Relaxed structures from a DFT study of SiGe (F-43m) with C on 0.926% of the Si sites (2.2×10²⁰ cm⁻³); ordered alloy, periodic array of neutral dopants, at the undoped r2SCAN lattice

They can include metastable forms, forms that only their symmetry keeps from distorting, and reference structures, such as a clean host or a free molecule. Many lattices were held, and may come from another functional.

A doped cell (1 C, 108 Ge and 107 Si atoms), relaxed in r2SCAN on the undoped crystal's lattice:
216
Lattice="16.6404 0 0 0 16.6404 0 0 0 16.6404" pbc="T T T"
Ge 0 0 0
Ge 5.552 0.004 0.004
Ge 11.1 0.043 0.043
Ge 2.772 2.775 0.002
Ge 8.363 2.779 0.043
Ge 13.87 2.771 0.002
Ge 5.548 5.546 0.002
Ge 11.091 5.55 0.002
Ge 16.597 5.541 0.043
Ge 2.768 8.316 0.004
Ge 8.32 8.321 0
Ge 13.861 8.277 0.043
Ge 5.546 11.094 0.002
Ge 11.095 11.092 0.002
Ge 16.636 11.089 0.004
Ge 2.774 13.867 0.002
Ge 8.324 13.872 0.004
Ge 13.866 13.868 0.002
Si 1.387 1.386 1.386
Si 6.944 1.392 1.392
Si 12.491 1.45 1.45
Si 15.191 4.149 1.45
Si 4.16 4.16 1.389
Si 9.77 4.171 1.45
Si 1.376 6.928 1.392
Si 6.933 6.934 1.386
Si 12.47 6.871 1.45
Si 4.159 9.705 1.389
Si 9.706 9.707 1.386
Si 15.248 9.696 1.392
Si 1.385 12.479 1.389
Si 6.935 12.482 1.389
Si 12.48 12.48 1.389
Si 4.162 15.256 1.389
Si 9.713 15.265 1.392
Si 15.254 15.253 1.386
Ge 2.772 0.002 2.775
Ge 8.363 0.043 2.779
Ge 13.87 0.002 2.771
Ge 5.549 2.775 2.775
Ge 16.638 2.771 2.771
Ge 2.771 5.545 2.775
Ge 8.322 5.55 2.771
Ge 5.548 8.318 2.775
Ge 11.091 8.318 2.771
Ge 16.597 8.277 2.779
Ge 2.763 11.083 2.776
Ge 8.322 11.092 2.775
Ge 13.865 11.091 2.775
Ge 5.557 13.877 2.776
Ge 11.095 13.87 2.775
Ge 16.638 13.868 2.775
Ge 11.268 2.948 2.948
Ge 13.693 5.372 2.948
Si 15.191 1.45 4.149
Si 9.77 6.871 4.149
Si 4.16 1.389 4.16
Si 9.77 1.45 4.171
Si 1.38 4.16 4.16
Si 6.94 4.16 4.16
C 12.48 4.16 4.16
Si 4.16 6.931 4.16
Si 15.191 6.871 4.171
Si 1.363 9.683 4.16
Si 6.957 9.683 4.16
Si 12.48 9.701 4.16
Si 4.16 12.48 4.16
Si 9.709 12.48 4.16
Si 15.251 12.48 4.16
Si 1.363 15.278 4.16
Si 6.957 15.278 4.16
Si 12.48 15.26 4.16
Ge 13.693 2.948 5.372
Ge 11.268 5.372 5.372
Ge 5.548 0.002 5.546
Ge 11.091 0.002 5.55
Ge 16.597 0.043 5.541
Ge 2.771 2.775 5.545
Ge 8.322 2.771 5.55
Ge 5.549 5.545 5.545
Ge 16.638 5.55 5.55
Ge 2.772 8.318 5.546
Ge 8.363 8.277 5.541
Ge 13.87 8.318 5.55
Ge 5.557 11.083 5.544
Ge 11.095 11.091 5.545
Ge 16.638 11.092 5.546
Ge 2.763 13.877 5.544
Ge 8.322 13.868 5.546
Ge 13.865 13.87 5.545
Si 1.376 1.392 6.928
Si 6.933 1.386 6.934
Si 12.47 1.45 6.871
Si 9.77 4.149 6.871
Si 4.16 4.16 6.931
Si 15.191 4.171 6.871
Si 1.387 6.934 6.934
Si 6.944 6.928 6.928
Si 12.491 6.871 6.871
Si 4.162 9.705 6.931
Si 9.713 9.696 6.928
Si 15.254 9.707 6.934
Si 1.385 12.482 6.931
Si 6.935 12.479 6.931
Si 12.48 12.48 6.931
Si 4.159 15.256 6.931
Si 9.706 15.253 6.934
Si 15.248 15.265 6.928
Ge 2.768 0.004 8.316
Ge 8.32 0 8.321
Ge 13.861 0.043 8.277
Ge 5.548 2.775 8.318
Ge 11.091 2.771 8.318
Ge 16.597 2.779 8.277
Ge 2.772 5.546 8.318
Ge 8.363 5.541 8.277
Ge 13.87 5.55 8.318
Ge 0 8.321 8.321
Ge 5.552 8.316 8.316
Ge 11.1 8.277 8.277
Ge 2.774 11.094 8.318
Ge 8.324 11.089 8.316
Ge 13.866 11.092 8.318
Ge 5.546 13.867 8.318
Ge 11.095 13.868 8.318
Ge 16.636 13.872 8.316
Si 4.159 1.389 9.705
Si 9.706 1.386 9.707
Si 15.248 1.392 9.696
Si 1.363 4.16 9.683
Si 6.957 4.16 9.683
Si 12.48 4.16 9.701
Si 4.162 6.931 9.705
Si 9.713 6.928 9.696
Si 15.254 6.934 9.707
Si 1.387 9.707 9.707
Si 6.935 9.705 9.705
Si 12.48 9.683 9.683
Si 4.16 12.48 9.706
Si 9.71 12.479 9.705
Si 15.251 12.482 9.705
Si 1.385 15.255 9.705
Si 6.933 15.254 9.707
Si 12.481 15.278 9.683
Ge 5.546 0.002 11.094
Ge 11.095 0.002 11.092
Ge 16.636 0.004 11.089
Ge 2.763 2.776 11.083
Ge 8.322 2.775 11.092
Ge 13.865 2.775 11.091
Ge 5.557 5.544 11.083
Ge 11.095 5.545 11.091
Ge 16.638 5.546 11.092
Ge 2.774 8.318 11.094
Ge 8.324 8.316 11.089
Ge 13.866 8.318 11.092
Ge 5.548 11.093 11.093
Ge 11.096 11.083 11.083
Ge 16.639 11.094 11.094
Ge 2.772 13.868 11.093
Ge 8.322 13.867 11.094
Ge 13.864 13.877 11.083
Si 1.385 1.389 12.479
Si 6.935 1.389 12.482
Si 12.48 1.389 12.48
Si 4.16 4.16 12.48
Si 9.709 4.16 12.48
Si 15.251 4.16 12.48
Si 1.385 6.931 12.482
Si 6.935 6.931 12.479
Si 12.48 6.931 12.48
Si 4.16 9.706 12.48
Si 9.71 9.705 12.479
Si 15.251 9.705 12.482
Si 1.386 12.48 12.48
Si 6.934 12.48 12.48
Si 12.48 12.48 12.48
Si 4.16 15.254 12.48
Si 9.71 15.256 12.482
Si 15.251 15.256 12.479
Ge 2.774 0.002 13.867
Ge 8.324 0.004 13.872
Ge 13.866 0.002 13.868
Ge 5.557 2.776 13.877
Ge 11.095 2.775 13.87
Ge 16.638 2.775 13.868
Ge 2.763 5.544 13.877
Ge 8.322 5.546 13.868
Ge 13.865 5.545 13.87
Ge 5.546 8.318 13.867
Ge 11.095 8.318 13.868
Ge 16.636 8.316 13.872
Ge 2.772 11.093 13.868
Ge 8.322 11.094 13.867
Ge 13.864 11.083 13.877
Ge 5.548 13.868 13.868
Ge 11.096 13.877 13.877
Ge 16.639 13.867 13.867
Si 4.162 1.389 15.256
Si 9.713 1.392 15.265
Si 15.254 1.386 15.253
Si 1.363 4.16 15.278
Si 6.957 4.16 15.278
Si 12.48 4.16 15.26
Si 4.159 6.931 15.256
Si 9.706 6.934 15.253
Si 15.248 6.928 15.265
Si 1.385 9.705 15.255
Si 6.933 9.707 15.254
Si 12.481 9.683 15.278
Si 4.16 12.48 15.254
Si 9.71 12.482 15.256
Si 15.251 12.479 15.256
Si 1.387 15.254 15.254
Si 6.935 15.255 15.255
Si 12.48 15.278 15.278
